Tetragonal LiInO2 from first principles

LiInO2 was built from LiGaO2 (I-42d) by replacing Ga by In.

How was it computed?
r2SCAN: meta-GGA DFT (our DFT code), gave the structure
HSE06: hybrid DFT (our DFT code), at the r2SCAN geometry
PBEsol: plane-wave DFT (our DFT code), relaxed for itself

Computing times, on virtual CPUs of a shared AMD EPYC server
Method | k-points | One run
r2SCAN (our DFT code) | 7×7×7 | 38 s on 1 CPU
PBEsol (our DFT code) | 7×7×7 | 21 s on 1 CPU
r2SCAN+D3(BJ) (our DFT code) | 7×7×7 | 20 s on 1 CPU
MGGAC (VASP) | 7×7×7 | not given
HSE06 (our DFT code) | 4×4×4 | 35 s on 1 CPU
DD-RSH-CAM (our DFT code) | 4×4×4 | 44 s on 1 CPU
RPA@r2SCAN (VASP) | n/a | not given
HSE06+BSE (VASP) | 6×6×6 | not given
One run is the wall time to compute the 8-atom cell from scratch, at fixed geometry with those k-points, plus any analysis of its bands, orbitals and charges, which differs between methods. One run of DD-RSH-CAM (our DFT code) leaves out the run for its permittivity. The time of a method with +BSE in its name includes its semilocal bands and screening, but not the run whose gap it borrows. The RPA's time for a cell covers about twenty starts of its program, on the primitive cell and several k-meshes, which count as one run.

Where are the atoms?
{"space_group": "I-42d (No. 122)", "abc_angstrom": [4.599, 4.599, 9.714], "angles": [90, 90, 90], "sites": [["Li", "4a", 0, 0, 0], ["O", "8d", 0.25, 0.2631, 0.375], ["In", "4b", 0, 0, 0.5]]}

Li has 4 O at 2.00 Å; In has 4 O at 2.06 Å.

What is known of its stability?
At 0 K, r2SCAN finds no imaginary vibration at the zone centre. The RPA's numerical error is about 5 meV per atom in a crystal with a clear gap and 15 in one without, or at times three times that, so it doesn't resolve smaller differences. In RPA@r2SCAN (VASP), at the r2SCAN geometry, this crystal's formation energy from the elements is −1.878 eV/atom.

What does the calculation predict?
Property | Method and value
Band gap (eV) | r2SCAN gives 2.11, HSE06 gives 3.11, PBEsol gives 1.60
Formation energy (eV/atom) | r2SCAN gives −1.852, PBEsol gives −1.698
Volume per atom (Å³) | r2SCAN gives 12.84, PBEsol gives 12.83
Mean static permittivity | r2SCAN gives 7.8, PBEsol gives 8.4
Bulk modulus (GPa) | PBEsol gives 73
Harmonic-mean electron mass (m_e) | r2SCAN gives 0.341, PBEsol gives 0.311

In r2SCAN the gap is direct; the valence edge is mainly O p. The hybrid DD-RSH-CAM in our DFT code disagrees on the band gap, giving 4.56 eV. Excitons were added by the Bethe-Salpeter equation (HSE06+BSE, in VASP), on r2SCAN bands moved rigidly to the gap of HSE06. The equation's k-mesh and limited bands can put its refractive index 5% off, or 10% near the absorption edge. HSE06's gap is often 1 to 3 eV too narrow in a wide-gap crystal, and about 1 eV in a thin film, which puts the excitons too low by as much, and an index up to 15% too high. In HSE06+BSE, the mean refractive index at 589 nm is 2.24. The cohesive energies that follow leave out zero-point motion and spin-orbit coupling. Auxiliary-field quantum Monte Carlo (AFQMC, in our DFT code with VASP) gives a cohesive energy of 4.31 ± 0.09 eV/atom at the r2SCAN geometry, while PBEsol gives 4.49, r2SCAN gives 4.25, Hartree-Fock gives 2.56 and the RPA on Hartree-Fock's orbitals gives 3.89.

What has been measured?
A sample of this composition has been made, with a cell that fits I41/amd (Glaum et al., 1991).